Relaxed structures: InAs

The outermost plane of As on both faces of a (110) film of InAs was replaced by N, P or Sb. The film has 8 atoms in its cell. They relaxed, at the in-plane lattice that an earlier step gave it.

A (110) film of InAs, about 9 Å thick, relaxed in PBEsol (GPAW):
8
Lattice="6.0782 0 0 0 4.2979 0 0 0 19.46" pbc="T T F"
As 4.581 0 6.219
In 3.329 2.149 7.033
In 5.919 0 8.498
As 1.367 2.149 8.744
As 4.406 0 10.716
In 2.88 2.149 10.962
In 0.29 0 12.427
As 1.542 2.149 13.241

A (110) film of InAs, about 9 Å thick, with N for the outermost As, relaxed in PBEsol (GPAW):
8
Lattice="6.0782 0 0 0 4.2979 0 0 0 20.0222" pbc="T T F"
N 4.315 0 7.382
In 3.624 2.149 7.467
In 5.886 0 8.804
As 1.371 2.149 8.878
As 4.41 0 11.144
In 2.846 2.149 11.219
In 0.585 0 12.556
N 1.276 2.149 12.64

A (110) film of InAs, about 9 Å thick, with P for the outermost As, relaxed in PBEsol (GPAW):
8
Lattice="6.0782 0 0 0 4.2979 0 0 0 20.0222" pbc="T T F"
P 4.543 0 6.642
In 3.37 2.149 7.337
In 5.916 0 8.788
As 1.366 2.149 9.003
As 4.405 0 11.019
In 2.877 2.149 11.234
In 0.331 0 12.685
P 1.504 2.149 13.38

A (110) film of InAs, about 9 Å thick, with Sb for the outermost As, relaxed in PBEsol (GPAW):
8
Lattice="6.0782 0 0 0 4.2979 0 0 0 20.0222" pbc="T T F"
Sb 4.633 0 6.251
In 3.246 2.149 7.28
In 5.941 0 8.751
As 1.375 2.149 9.074
As 4.414 0 10.949
In 2.902 2.149 11.271
In 0.207 0 12.743
Sb 1.594 2.149 13.772
